Relaxed structures: Sn6S5

A uniaxial stress strained Sn6S5 along [001]. Positive strain is tensile. The atoms and the rest of the lattice relaxed, so that the only stress is the imposed one.

Sn6S5 (C2/m), unstable to distortion according to a learned potential, relaxed in r2SCAN (VASP):
{"group": "C2/m", "cell": {"a": 7.063, "b": 12.853, "c": 6.586, "beta": 112.42}, "sites": [["S", "2a", 0, 0, 0], ["S", "4g", 0, 0.2811, 0], ["S", "4h", 0, 0.1428, 0.5], ["Sn", "4i", 0.2433, 0.5, 0.2485], ["Sn", "8j", 0.2233, 0.3483, 0.7423]]}

Sn6S5 (C2/m), unstable to distortion according to a learned potential, relaxed in revTPSS (VASP):
{"group": "C2/m", "cell": {"a": 7.004, "b": 12.476, "c": 6.489, "beta": 112.53}, "sites": [["S", "2a", 0, 0, 0], ["S", "4g", 0, 0.2852, 0], ["S", "4h", 0, 0.1479, 0.5], ["Sn", "4i", 0.2285, 0.5, 0.2398], ["Sn", "8j", 0.218, 0.3504, 0.7328]]}

Sn6S5 (C2/m), -1.6% uniaxial strain along [001], relaxed in r2SCAN (VASP):
{"group": "C2/m", "cell": {"a": 7.13, "b": 12.917, "c": 6.481, "beta": 112.51}, "sites": [["S", "2a", 0, 0, 0], ["S", "4g", 0, 0.2806, 0], ["S", "4h", 0, 0.142, 0.5], ["Sn", "4i", 0.2443, 0.5, 0.2477], ["Sn", "8j", 0.2257, 0.3484, 0.7413]]}

Sn6S5 (C2/m), -1.6% uniaxial strain along [001], relaxed in PBEsol (VASP):
{"group": "C2/m", "cell": {"a": 6.929, "b": 12.44, "c": 6.478, "beta": 112.41}, "sites": [["S", "2a", 0, 0, 0], ["S", "4g", 0, 0.2877, 0], ["S", "4h", 0, 0.1488, 0.5], ["Sn", "4i", 0.2294, 0.5, 0.2401], ["Sn", "8j", 0.2192, 0.3487, 0.7329]]}

Sn6S5 (C2/m), -0.8% uniaxial strain along [001], relaxed in r2SCAN (VASP):
{"group": "C2/m", "cell": {"a": 7.096, "b": 12.883, "c": 6.534, "beta": 112.46}, "sites": [["S", "2a", 0, 0, 0], ["S", "4g", 0, 0.2809, 0], ["S", "4h", 0, 0.1425, 0.5], ["Sn", "4i", 0.2438, 0.5, 0.2481], ["Sn", "8j", 0.2245, 0.3484, 0.7418]]}

Sn6S5 (C2/m), -0.8% uniaxial strain along [001], relaxed in PBEsol (VASP):
{"group": "C2/m", "cell": {"a": 6.897, "b": 12.421, "c": 6.531, "beta": 112.38}, "sites": [["S", "2a", 0, 0, 0], ["S", "4g", 0, 0.288, 0], ["S", "4h", 0, 0.149, 0.5], ["Sn", "4i", 0.2288, 0.5, 0.2401], ["Sn", "8j", 0.2185, 0.3486, 0.7332]]}

Sn6S5 (C2/m), +0.8% uniaxial strain along [001], relaxed in r2SCAN (VASP):
{"group": "C2/m", "cell": {"a": 7.031, "b": 12.822, "c": 6.639, "beta": 112.4}, "sites": [["S", "2a", 0, 0, 0], ["S", "4g", 0, 0.2815, 0], ["S", "4h", 0, 0.1431, 0.5], ["Sn", "4i", 0.2429, 0.5, 0.2488], ["Sn", "8j", 0.2221, 0.3483, 0.7427]]}

Sn6S5 (C2/m), +0.8% uniaxial strain along [001], relaxed in PBEsol (VASP):
{"group": "C2/m", "cell": {"a": 6.834, "b": 12.386, "c": 6.636, "beta": 112.38}, "sites": [["S", "2a", 0, 0, 0], ["S", "4g", 0, 0.2889, 0], ["S", "4h", 0, 0.1495, 0.5], ["Sn", "4i", 0.2279, 0.5, 0.2401], ["Sn", "8j", 0.2173, 0.3482, 0.7339]]}

Sn6S5 (C2/m), +1.6% uniaxial strain along [001], relaxed in r2SCAN (VASP):
{"group": "C2/m", "cell": {"a": 7.0, "b": 12.792, "c": 6.691, "beta": 112.4}, "sites": [["S", "2a", 0, 0, 0], ["S", "4g", 0, 0.2819, 0], ["S", "4h", 0, 0.1435, 0.5], ["Sn", "4i", 0.2425, 0.5, 0.2491], ["Sn", "8j", 0.221, 0.3482, 0.7432]]}

Sn6S5 (C2/m), +1.6% uniaxial strain along [001], relaxed in PBEsol (VASP):
{"group": "C2/m", "cell": {"a": 6.804, "b": 12.37, "c": 6.689, "beta": 112.4}, "sites": [["S", "2a", 0, 0, 0], ["S", "4g", 0, 0.2894, 0], ["S", "4h", 0, 0.1497, 0.5], ["Sn", "4i", 0.2275, 0.5, 0.24], ["Sn", "8j", 0.2168, 0.348, 0.7342]]}

Sn6S5 (C2/m), +1.6% uniaxial strain along [001], relaxed in revTPSS (VASP):
{"group": "C2/m", "cell": {"a": 6.94, "b": 12.441, "c": 6.592, "beta": 112.46}, "sites": [["S", "2a", 0, 0, 0], ["S", "4g", 0, 0.2859, 0], ["S", "4h", 0, 0.1485, 0.5], ["Sn", "4i", 0.2274, 0.5, 0.2396], ["Sn", "8j", 0.2167, 0.35, 0.7334]]}

Sn6S5 (C2/m), +1.6% uniaxial strain along [001], other dimensions held, relaxed in r2SCAN (VASP):
{"group": "C2/m", "cell": {"a": 7.077, "b": 12.854, "c": 6.691, "beta": 112.74}, "sites": [["S", "2a", 0, 0, 0], ["S", "4g", 0, 0.2815, 0], ["S", "4h", 0, 0.1428, 0.5], ["Sn", "4i", 0.2447, 0.5, 0.2492], ["Sn", "8j", 0.2231, 0.3479, 0.7443]]}

Sn6S5 (C2/m), +1.6% uniaxial strain along [001], other dimensions held, relaxed in PBEsol (VASP):
{"group": "C2/m", "cell": {"a": 6.881, "b": 12.403, "c": 6.689, "beta": 112.69}, "sites": [["S", "2a", 0, 0, 0], ["S", "4g", 0, 0.2892, 0], ["S", "4h", 0, 0.1493, 0.5], ["Sn", "4i", 0.2298, 0.5, 0.24], ["Sn", "8j", 0.218, 0.3477, 0.7352]]}
